Computed properties of TiNbWN3 (P3m1)

The starting structure is that of WN (P-6m2), with 1/3 of the W replaced by Nb and 1/3 of the W replaced by Ti in one ordered arrangement.

The DFT code relaxed the cell in PBEsol, with the DFT code's soft PAW datasets, plane waves to 420 eV, Gaussian smearing of 0.1 eV. A copy was also relaxed with the machine-learned potential MACE-MPA-0.

Computing times, on virtual CPUs of a shared Intel Xeon (Granite Rapids) server
Method | k-points | One run
PBEsol | 16×16×5 | 62 s on 1 CPU
r2SCAN | 16×16×5 | 1.8 min on 2 CPUs
MACE-MPA-0 | n/a | under 1 s on 1 CPU
One run is the wall time to compute the 6-atom cell from scratch, at fixed geometry with those k-points, plus any analysis of its bands, orbitals and charges, which differs between methods.

The plasma energy is the unscreened one, from the bands' slopes on the Fermi surface, which was sampled on a fine grid of its own, and not on the k-mesh. It is not the plasmon's energy, which is shifted by transitions between bands. Among metals that have been measured, Drude fits to optical data mostly come within 10% of such values for simple and noble metals. They are up to about 40% lower for transition metals and their compounds, and lower still for strongly correlated ones. The mean over directions is a root mean square, and can be far from the value in any one direction: here the values in the basal plane and along c differ by a factor of up to 2.6. Spin-orbit coupling can matter with W: in tests on metals with 5d elements, it lowered the plasma energy by 5% typically and 17% at most. The product ρλ of resistivity and mean free path follows from the Fermi surface alone, which was sampled on a fine grid of its own, and not on the k-mesh. It assumes one mean free path λ for all electrons, and gives neither ρ nor λ by itself. The smaller it is, the less resistivity a thin film's or wire's surfaces add. As a guide to real films it is rough: among metals that have been measured, fits to resistivity against thickness match it for some, and are larger for most, at times tenfold. The mean over directions is a harmonic one, and can be far from the value in any one direction: here the values in the basal plane and along c differ by a factor of up to 9.2. Spin-orbit coupling can matter with W: in tests on W and Pt, it raised ρλ by 10 to 25%.

The crystal is trigonal (P3m1). Its primitive cell in POSCAR format:
TiNbWN3
1.0
2.8768 0 0
-1.4384 2.4914 0
0 0 8.4159
N Ti Nb W
3 1 1 1
Direct
0.6667 0.3333 0.9961
0.6667 0.3333 0.3296
0.6667 0.3333 0.6747
0 0 0.1667
0 0 0.496
0 0 0.8369

Formation energy (eV/atom): PBEsol gives −1.195, MACE-MPA-0 gives −0.984
Volume per atom (Å³): PBEsol gives 10.05, MACE-MPA-0 gives 10.13
Drude plasma energy (mean over directions), in eV: PBEsol gives 2.17
Resistivity times mean free path, ρλ (mean over directions), in 10⁻¹⁶ Ω m²: PBEsol gives 28.9

It has no band gap in PBEsol.

At 0 K, PBEsol finds no imaginary vibration in a supercell of 108 atoms.